Relaxed structures: TaSe2

In a sheet of TaSe2, a fraction x of the Ta atoms was replaced by Nb. Every composition used one cell of 12 atoms with 4 of these sites, and the atoms and the in-plane lattice relaxed.

A sheet of Ta3NbSe8, relaxed in PBEsol (VASP):
12
Lattice="6.8484 0 0 -3.4242 5.9309 0 0 0 16.3643" pbc="T T F"
Se 0.003 0.002 6.5
Se 3.421 0.002 6.5
Se 1.712 2.962 6.5
Se -1.712 2.965 6.554
Ta 5.136 0.938 8.182
Nb 1.712 0.988 8.182
Ta 0.044 3.979 8.182
Ta 3.381 3.979 8.182
Se -1.712 2.965 9.81
Se 0.003 0.002 9.864
Se 3.421 0.002 9.864
Se 1.712 2.962 9.864

A sheet of TaNb3Se8, relaxed in PBEsol (VASP):
12
Lattice="6.8455 0 0 -3.4228 5.9284 0 0 0 16.3643" pbc="T T F"
Se 0 0.001 6.523
Se 3.423 0 6.478
Se -1.711 2.964 6.523
Se 1.711 2.964 6.523
Nb 1.746 0.968 8.182
Nb 5.099 0.968 8.182
Nb 0 3.992 8.182
Ta 3.423 3.952 8.182
Se 0 0.001 9.841
Se -1.711 2.964 9.841
Se 1.711 2.964 9.841
Se 3.423 0 9.886
